Crystal record: BaMg3Al2Nb2O12 (I4mm)

This crystal was derived from Sr2ScNbO6 (P4/mmm; itself made from SrTiO3 by substitution) by replacing Sc by Al, then replacing 25% of the Sr by Ba in an ordered pattern, then replacing Sr by Mg.

We optimised the atoms and lattice with plane-wave r2SCAN in our DFT code, keeping the symmetry. We then ran the hybrid HSE06@PBE (GPAW) on the result. For comparison we relaxed it with PBEsol (our DFT code).

Computing times, on virtual CPUs of a shared Intel Xeon (Granite Rapids) server
Method | k-points | One run
r2SCAN (our DFT code) | 4×4×4 | 87 s on 1 CPU
r2SCAN (VASP) | 4×4×4 | not given
PBEsol (our DFT code) | 4×4×4 | 29 s on 1 CPU
r2SCAN (our DFT code, second run) | 4×4×4 | 59 s on 1 CPU
HSE06@PBE (GPAW) | 2×2×2 | not given
One run is the wall time to compute the 20-atom cell from scratch, at fixed geometry with those k-points, plus any analysis of its bands, orbitals and charges, which differs between methods.

An atom moved by 1.0 Å as the cell relaxed, so its bonds may not be those that it was built with. A machine-learned potential finds that this structure, once disturbed, distorts and gains at least 142 meV per atom.

Property | r2SCAN | HSE06@PBE | PBEsol
Band gap (eV) | 1.32 | 3.02 | 0.98
Formation energy (eV/atom) | −2.847 | n/a | −2.667
Volume per atom (Å³) | 12.90 | n/a | 12.51
Harmonic-mean electron mass (m_e) | 0.610 | n/a | 0.529

In r2SCAN the gap is nearly direct; the valence edge is mainly O p; the conduction edge is mainly Nb d.

At 0 K, PBEsol finds it unstable, with imaginary vibration at the zone centre (down to 176i cm⁻¹).

data_BaMg3Al2Nb2O12
_symmetry_space_group_name_H-M 'I4mm'
_symmetry_Int_Tables_number 107
_cell_length_a 5.308
_cell_length_b 5.308
_cell_length_c 18.316
_cell_angle_alpha 90
_cell_angle_beta 90
_cell_angle_gamma 90
loop_
_atom_site_label
_atom_site_fract_x
_atom_site_fract_y
_atom_site_fract_z
O1 0.2525 0.2525 0.0142
O2 0 0.5 0.3909
O3 0.2583 0.2583 0.2718
O4 0 0.5 0.146
Al1 0 0.5 0.4876
Ba1 0 0 0.3807
Mg1 0 0 0.8372
Mg2 0 0 0.0475
Mg3 0 0 0.5574
Nb1 0 0.5 0.2422